Relaxed structures: CrN

Biaxial strain was applied to CrN in the (11-20) plane. Positive strain is tensile. The atoms and the rest of the lattice relaxed, so that the only stress is the imposed one.

CrN (P-6m2), -2.4% biaxial strain in the (11-20) plane, relaxed in PBE (GPAW):
{"group": "Amm2", "cell": {"a": 2.534, "b": 2.716, "c": 4.531}, "sites": [["Cr", "2b", 0.5, 0, 0.0008], ["N", "2a", 0, 0, 0.6659]]}

CrN (P-6m2), -1.2% biaxial strain in the (11-20) plane, relaxed in PBE (GPAW):
{"group": "Amm2", "cell": {"a": 2.565, "b": 2.697, "c": 4.587}, "sites": [["Cr", "2b", 0.5, 0, 0.0003], ["N", "2a", 0, 0, 0.6664]]}

CrN (P-6m2), +1.2% biaxial strain in the (11-20) plane, relaxed in PBE (GPAW):
{"group": "Amm2", "cell": {"a": 2.627, "b": 2.666, "c": 4.699}, "sites": [["Cr", "2b", 0.5, 0, 0.0001], ["N", "2a", 0, 0, 0.3333]]}

CrN (P-6m2), +2.4% biaxial strain in the (11-20) plane, relaxed in PBE (GPAW):
{"group": "Amm2", "cell": {"a": 2.659, "b": 2.653, "c": 4.754}, "sites": [["Cr", "2b", 0.5, 0, 0.9999], ["N", "2a", 0, 0, 0.3334]]}

CrN (P-6m2), +2.4% biaxial strain in the (11-20) plane, other dimensions held, relaxed in PBE (GPAW):
{"group": "Amm2", "cell": {"a": 2.659, "b": 2.681, "c": 4.754}, "sites": [["Cr", "2b", 0.5, 0, 0.9999], ["N", "2a", 0, 0, 0.3335]]}
